Relaxed structures: TiS2

Biaxial strain was applied to TiS2 in the (0001) plane. Positive strain is tensile. The atoms and the rest of the lattice relaxed, so that the only stress is the imposed one.

TiS2 (P-3m1), +1% biaxial strain in the (0001) plane, relaxed in PBE+D3(BJ) (VASP):
{"group": "P-3m1", "cell": {"a": 3.391, "c": 5.489}, "sites": [["S", "2d", "1/3", "2/3", 0.7579], ["Ti", "1b", 0, 0, 0.5]]}

TiS2 (P-3m1), +1% biaxial strain in the (0001) plane, relaxed in LDA (CP2K):
{"group": "P-3m1", "cell": {"a": 3.348, "c": 5.418}, "sites": [["S", "2d", "1/3", "2/3", 0.7592], ["Ti", "1b", 0, 0, 0.5]]}

TiS2 (P-3m1), +2% biaxial strain in the (0001) plane, relaxed in PBE+D3(BJ) (VASP):
{"group": "P-3m1", "cell": {"a": 3.424, "c": 5.469}, "sites": [["S", "2d", "1/3", "2/3", 0.7563], ["Ti", "1b", 0, 0, 0.5]]}

TiS2 (P-3m1), +3% biaxial strain in the (0001) plane, relaxed in PBE+D3(BJ) (VASP):
{"group": "P-3m1", "cell": {"a": 3.458, "c": 5.448}, "sites": [["S", "2d", "1/3", "2/3", 0.7548], ["Ti", "1b", 0, 0, 0.5]]}

TiS2 (P-3m1), +3% biaxial strain in the (0001) plane, relaxed in r2SCAN+rVV10 (VASP):
{"group": "P-3m1", "cell": {"a": 3.513, "c": 5.641}, "sites": [["S", "2d", "1/3", "2/3", 0.742], ["Ti", "1b", 0, 0, 0.5]]}

TiS2 (P-3m1), +3% biaxial strain in the (0001) plane, relaxed in LDA (CP2K):
{"group": "P-3m1", "cell": {"a": 3.414, "c": 5.371}, "sites": [["S", "2d", "1/3", "2/3", 0.7564], ["Ti", "1b", 0, 0, 0.5]]}

TiS2 (P-3m1), +3% biaxial strain in the (0001) plane, other dimensions held, relaxed in PBE+D3(BJ) (VASP):
{"group": "P-3m1", "cell": {"a": 3.458, "c": 5.512}, "sites": [["S", "2d", "1/3", "2/3", 0.7523], ["Ti", "1b", 0, 0, 0.5]]}

TiS2 (P-3m1), +3% biaxial strain in the (0001) plane, other dimensions held, relaxed in r2SCAN+rVV10 (VASP):
{"group": "P-3m1", "cell": {"a": 3.513, "c": 5.727}, "sites": [["S", "2d", "1/3", "2/3", 0.7388], ["Ti", "1b", 0, 0, 0.5]]}

TiS2 (P-3m1), +3% biaxial strain in the (0001) plane, other dimensions held, relaxed in LDA (CP2K):
{"group": "P-3m1", "cell": {"a": 3.414, "c": 5.443}, "sites": [["S", "2d", "1/3", "2/3", 0.7535], ["Ti", "1b", 0, 0, 0.5]]}
